Crystal record: Ti2Ta2Ni2B (I-4m2)

The starting structure is that of Ti2Ta2Ni2C (I-4m2), with C replaced by B.

Method
VASP relaxed the atoms and the lattice in PBE, with PBE PAW potentials (B, Ti_pv, Ni_pv, Ta_pv), a 520 eV cutoff, Gaussian smearing of 0.1 eV and 5×5×5 k-points along the computed cell's own vectors. The spins are collinear and spin–orbit coupling is left out, so no moment has an orbital part. An atom's moment is the part within a sphere round it, so the atoms' moments needn't add up to the cell's.

Computing times, on virtual CPUs of a shared server
Method | k-points | Work | Runs | Total CPU time
PBE (VASP) | 5×5×5 | 1 cell of 28 atoms, relaxed | 6 | 16 h
A total includes any relaxation, mostly from another method's geometry, and further runs for band edges, spin states, other properties or references, whose cells and meshes can differ.

The PBE formation energy is against the pure elements, each relaxed by the same method, and has no fitted corrections. In a test on known compounds, such values lay typically 0.05 eV per atom from measured enthalpies, and over 0.18 in one case of ten. It doesn't show whether the crystal is stable against other compounds.

Structure
The crystal is tetragonal, I-4m2 (No. 119), with a = 8.243 Å, c = 11.617 Å. These and the sites are of the conventional cell, and the computed one has 28 atoms.

Element | Site | Position | Spin moment in PBE (μB)
B | 8i | 0, 0.2471, 0.3796 | 0.00
Ti | 8i | 0.2489, 0, 0.1274 | 0.00
Ti | 8g | 0.3065, 0.3065, 0 | 0.00
Ni | 8i | 0, 0.1611, 0.0793 | 0.00
Ni | 8i | 0.3352, 0, 0.3339 | 0.00
Ta | 4e | 0, 0, 0.3070 | 0.00
Ta | 8h | 0.1871, 0.3129, 1/4 | 0.00
Ta | 4f | 0, 1/2, 0.0600 | 0.00

Results
Net spin moment of the 28-atom cell: PBE gives 0.00 μB
Formation energy: PBE gives −0.338 eV/atom
Volume: PBE gives 14.10 Å³ per atom

In PBE the state given has no atom with a moment of 0.1 μB or more, and no gap or one of under 0.1 eV. Its spins started with sizes of 1.5 μB on Ni. The crystal was first relaxed from a start with parallel spins, and two other patterns of signs were then tried at that geometry. Both ended with much the same moments as the first. An order that wasn't tried may lie lower. The relaxation kept the symmetry of the atoms and their starting spins. Any distortions of under 0.02 Å were then averaged out.